Relaxed structures: ZrSn3S8

The amount of Sb in ZrSn3S8 was varied, by putting it in place of one S atom (site 3 of 4) in cells of 24 and 12 atoms. In each cell the atoms and the lattice relaxed.

ZrSn3S8 (C2/m), relaxed in r2SCAN+D3(BJ) (VASP):
{"group": "C2/m", "cell": {"a": 24.443, "b": 3.657, "c": 6.369, "beta": 104.32}, "sites": [["S", "4i", 0.0616, 0.5, 0.8979], ["S", "4i", 0.0617, 0, 0.3971], ["S", "4i", 0.1883, 0, 0.8584], ["S", "4i", 0.1885, 0.5, 0.3579], ["Sn", "2a", 0, 0, 0], ["Sn", "4i", 0.25, 0.5, 0.7495], ["Zr", "2d", 0, 0.5, 0.5]]}

ZrSn3S8 (C2/m), relaxed in rev-vdW-DF2 (VASP):
{"group": "C2/m", "cell": {"a": 24.17, "b": 3.674, "c": 6.406, "beta": 104.35}, "sites": [["S", "4i", 0.063, 0.5, 0.8965], ["S", "4i", 0.063, 0, 0.401], ["S", "4i", 0.1865, 0, 0.8579], ["S", "4i", 0.1867, 0.5, 0.3567], ["Sn", "2a", 0, 0, 0], ["Sn", "4i", 0.2499, 0.5, 0.7492], ["Zr", "2d", 0, 0.5, 0.5]]}

Sb substituting for S (site 3 of 4) in ZrSn3S8 (C2/m), 6.25% Sb, relaxed in r2SCAN+D3(BJ) (VASP):
24
Lattice="0.0012 -7.4626 0.0007 1.9431 3.7315 -6.1288 11.0622 -1.868 5.4599" pbc="T T T"
S 3.098 -1.991 -5.083
S 3.094 1.994 -5.085
Zr 1.515 -1.716 -3.187
Zr 1.515 1.717 -3.187
S 5.8 -3.744 -3.091
S 5.804 0.008 -3.101
S 2.326 -3.73 -1.888
S 2.438 0.001 -1.784
Sn 6.859 -5.598 -1.623
Sn 6.805 -1.868 -1.639
Sn 12.566 -5.597 -0.638
Sn 0.176 -3.73 -0.345
S 7.923 -3.697 -0.181
S 7.916 -0.037 -0.183
S 4.861 -5.596 0.019
S 4.836 -1.871 0.026
S 11.324 -1.868 0.739
Sn 5.901 -7.469 1.46
Sb 9.981 -5.599 1.489
Sn 5.912 -3.729 1.462
S 6.933 -5.602 2.933
S 6.969 -1.864 2.916
S 10.234 -7.353 3.246
S 10.233 -3.845 3.246

Sb substituting for S (site 3 of 4) in ZrSn3S8 (C2/m), 6.25% Sb, relaxed in rev-vdW-DF2 (VASP):
24
Lattice="0.0013 -7.52 0.0011 1.9615 3.7605 -6.1644 10.8598 -1.8828 5.3941" pbc="T T T"
S 3.111 -2.016 -5.102
S 3.102 2.02 -5.107
S 5.705 -3.783 -3.166
Zr 1.516 -1.722 -3.212
S 5.709 0.019 -3.177
Zr 1.513 1.72 -3.213
S 2.33 -3.761 -1.942
S 2.424 0 -1.79
Sn 6.782 -5.639 -1.676
Sn 6.711 -1.882 -1.702
Sn 12.348 -5.639 -0.765
Sn 0.166 -3.761 -0.349
S 7.877 -3.727 -0.221
S 7.868 -0.034 -0.223
S 4.767 -5.638 -0.018
S 4.738 -1.886 -0.006
S 11.11 -1.886 0.661
Sn 5.827 -7.525 1.435
Sb 9.728 -5.642 1.372
Sn 5.839 -3.757 1.437
S 6.871 -5.645 2.927
S 6.911 -1.877 2.905
S 10.029 -7.42 3.153
S 10.029 -3.867 3.156

Sb substituting for S (site 3 of 4) in ZrSn3S8 (C2/m), 12.5% Sb, spin-polarized, relaxed in r2SCAN+D3(BJ) (VASP):
12
Lattice="0 3.6639 0 -1.662 0 6.2321 11.3144 -1.8319 6.1028" pbc="T T T"
S 1.277 1.832 1.272
S 3.985 0 3.24
Zr -0.216 1.832 3.229
S 0.568 0 4.675
Sn 5.1 1.832 4.664
S 6.249 0 6.065
Sn 11.251 1.832 6.074
S 3.172 1.832 6.39
Sn 4.301 0 7.792
Sb 8.916 1.832 8.058
S 5.413 1.832 9.218
S 8.731 0 10.217

Sb substituting for S (site 3 of 4) in ZrSn3S8 (C2/m), 12.5% Sb, spin-polarized, relaxed in rev-vdW-DF2 (VASP):
12
Lattice="0 3.6803 0 -1.7064 0 6.2894 11.159 -1.8401 6.0368" pbc="T T T"
S 1.293 1.84 1.294
S 3.889 0 3.214
Zr -0.228 1.84 3.241
S 0.552 0 4.662
Sn 5.012 1.84 4.664
Sn 11.077 1.84 6.033
S 6.188 0 6.087
S 3.06 1.84 6.405
Sn 4.204 0 7.831
Sb 8.661 1.84 7.997
S 5.327 1.84 9.285
S 8.534 0 10.099
